Relaxed structures: TiSi2

In TiSi2, one Ti atom in 12 was replaced by Ca or Ni. All runs used one cell of 36 atoms, in which the atoms and the lattice relaxed.

Ca substituting for Ti in TiSi2 (Fddd), 1 in 12, relaxed in r2SCAN:
{"group": "C222", "cell": {"a": 8.634, "b": 14.453, "c": 8.304}, "sites": [["Ca", "2a", 0, 0, 0], ["Si", "4i", 0, 0, 0.351], ["Si", "4j", 0, 0.5, 0.1616], ["Si", "4k", 0.25, 0.25, 0.5913], ["Si", "4k", 0.25, 0.25, 0.9166], ["Si", "8l", 0.0013, 0.3344, 0.6621], ["Si", "8l", 0.0039, 0.1734, 0.829], ["Si", "8l", 0.2382, 0.4142, 0.0929], ["Si", "8l", 0.2487, 0.0835, 0.4121], ["Ti", "2c", 0, 0.5, 0.5], ["Ti", "4g", 0, 0.3327, 0], ["Ti", "4h", 0, 0.1679, 0.5], ["Ti", "4k", 0.25, 0.25, 0.2518], ["Ti", "8l", 0.2492, 0.4169, 0.7486]]}

Ca substituting for Ti in TiSi2 (Fddd), 1 in 12, relaxed in PBEsol:
{"group": "C222", "cell": {"a": 8.602, "b": 14.384, "c": 8.244}, "sites": [["Ca", "2a", 0, 0, 0], ["Si", "4i", 0, 0, 0.3487], ["Si", "4j", 0, 0.5, 0.1628], ["Si", "4k", 0.25, 0.25, 0.5896], ["Si", "4k", 0.25, 0.25, 0.9173], ["Si", "8l", 0.0009, 0.3344, 0.6634], ["Si", "8l", 0.0027, 0.1724, 0.8293], ["Si", "8l", 0.2395, 0.4145, 0.0907], ["Si", "8l", 0.2489, 0.0836, 0.4135], ["Ti", "2c", 0, 0.5, 0.5], ["Ti", "4g", 0, 0.3326, 0], ["Ti", "4h", 0, 0.1679, 0.5], ["Ti", "4k", 0.25, 0.25, 0.2518], ["Ti", "8l", 0.2492, 0.4167, 0.7489]]}

Ca substituting for Ti in TiSi2 (Fddd), 1 in 12, relaxed in HSE06:
{"group": "C222", "cell": {"a": 8.587, "b": 14.42, "c": 8.298}, "sites": [["Ca", "2a", 0, 0, 0], ["Si", "4i", 0, 0, 0.3493], ["Si", "4j", 0, 0.5, 0.1624], ["Si", "4k", 0.25, 0.25, 0.5894], ["Si", "4k", 0.25, 0.25, 0.9173], ["Si", "8l", 0.0013, 0.3344, 0.6635], ["Si", "8l", 0.0036, 0.1725, 0.8277], ["Si", "8l", 0.2384, 0.4144, 0.091], ["Si", "8l", 0.2487, 0.0836, 0.4135], ["Ti", "2c", 0, 0.5, 0.5], ["Ti", "4g", 0, 0.3325, 0], ["Ti", "4h", 0, 0.1678, 0.5], ["Ti", "4k", 0.25, 0.25, 0.2513], ["Ti", "8l", 0.2491, 0.4168, 0.7484]]}

Ca substituting for Ti in TiSi2 (Fddd), 1 in 12, relaxed in HSE03:
{"group": "C222", "cell": {"a": 8.598, "b": 14.432, "c": 8.303}, "sites": [["Ca", "2a", 0, 0, 0], ["Si", "4i", 0, 0, 0.3495], ["Si", "4j", 0, 0.5, 0.1624], ["Si", "4k", 0.25, 0.25, 0.5896], ["Si", "4k", 0.25, 0.25, 0.9173], ["Si", "8l", 0.0012, 0.3344, 0.6633], ["Si", "8l", 0.0035, 0.1725, 0.8281], ["Si", "8l", 0.2384, 0.4144, 0.0912], ["Si", "8l", 0.2487, 0.0836, 0.4133], ["Ti", "2c", 0, 0.5, 0.5], ["Ti", "4g", 0, 0.3325, 0], ["Ti", "4h", 0, 0.1678, 0.5], ["Ti", "4k", 0.25, 0.25, 0.2514], ["Ti", "8l", 0.2491, 0.4168, 0.7485]]}

Ni substituting for Ti in TiSi2 (Fddd), 1 in 12, relaxed in r2SCAN:
{"group": "C222", "cell": {"a": 8.515, "b": 14.227, "c": 8.212}, "sites": [["Ni", "2a", 0, 0, 0], ["Si", "4i", 0, 0, 0.3462], ["Si", "4j", 0, 0.5, 0.1585], ["Si", "4k", 0.25, 0.25, 0.5856], ["Si", "4k", 0.25, 0.25, 0.9138], ["Si", "8l", 0.0009, 0.3333, 0.3376], ["Si", "8l", 0.0018, 0.1685, 0.8346], ["Si", "8l", 0.2457, 0.0808, 0.0877], ["Si", "8l", 0.2496, 0.4169, 0.4076], ["Ti", "2c", 0, 0.5, 0.5], ["Ti", "4g", 0, 0.3339, 0], ["Ti", "4h", 0, 0.1664, 0.5], ["Ti", "4k", 0.25, 0.25, 0.2443], ["Ti", "8l", 0.25, 0.0829, 0.7479]]}

Ni substituting for Ti in TiSi2 (Fddd), 1 in 12, relaxed in PBEsol:
{"group": "C222", "cell": {"a": 8.496, "b": 14.176, "c": 8.16}, "sites": [["Ni", "2a", 0, 0, 0], ["Si", "4i", 0, 0, 0.3436], ["Si", "4j", 0, 0.5, 0.1599], ["Si", "4k", 0.25, 0.25, 0.5846], ["Si", "4k", 0.25, 0.25, 0.9148], ["Si", "8l", 0.0008, 0.3334, 0.3365], ["Si", "8l", 0.0016, 0.1686, 0.8336], ["Si", "8l", 0.2459, 0.0811, 0.0871], ["Si", "8l", 0.2496, 0.417, 0.4093], ["Ti", "2c", 0, 0.5, 0.5], ["Ti", "4g", 0, 0.3338, 0], ["Ti", "4h", 0, 0.1664, 0.5], ["Ti", "4k", 0.25, 0.25, 0.2446], ["Ti", "8l", 0.2499, 0.417, 0.7482]]}

Ni substituting for Ti in TiSi2 (Fddd), 1 in 12, relaxed in HSE06:
{"group": "C222", "cell": {"a": 8.472, "b": 14.209, "c": 8.214}, "sites": [["Ni", "2a", 0, 0, 0], ["Si", "4i", 0, 0, 0.346], ["Si", "4j", 0, 0.5, 0.1587], ["Si", "4k", 0.25, 0.25, 0.584], ["Si", "4k", 0.25, 0.25, 0.916], ["Si", "8l", 0.0009, 0.3335, 0.3364], ["Si", "8l", 0.0021, 0.169, 0.8331], ["Si", "8l", 0.2455, 0.081, 0.0877], ["Si", "8l", 0.2496, 0.4169, 0.4088], ["Ti", "2c", 0, 0.5, 0.5], ["Ti", "4g", 0, 0.3341, 0], ["Ti", "4h", 0, 0.1665, 0.5], ["Ti", "4k", 0.25, 0.25, 0.2443], ["Ti", "8l", 0.2498, 0.0827, 0.7481]]}

Ni substituting for Ti in TiSi2 (Fddd), 1 in 12, relaxed in HSE03:
{"group": "C222", "cell": {"a": 8.483, "b": 14.221, "c": 8.22}, "sites": [["Ni", "2a", 0, 0, 0], ["Si", "4i", 0, 0, 0.3459], ["Si", "4j", 0, 0.5, 0.1587], ["Si", "4k", 0.25, 0.25, 0.5843], ["Si", "4k", 0.25, 0.25, 0.9157], ["Si", "8l", 0.0009, 0.3334, 0.3365], ["Si", "8l", 0.0021, 0.1689, 0.8332], ["Si", "8l", 0.2454, 0.0809, 0.0876], ["Si", "8l", 0.2496, 0.4169, 0.4086], ["Ti", "2c", 0, 0.5, 0.5], ["Ti", "4g", 0, 0.334, 0], ["Ti", "4h", 0, 0.1665, 0.5], ["Ti", "4k", 0.25, 0.25, 0.2443], ["Ti", "8l", 0.2499, 0.0827, 0.748]]}
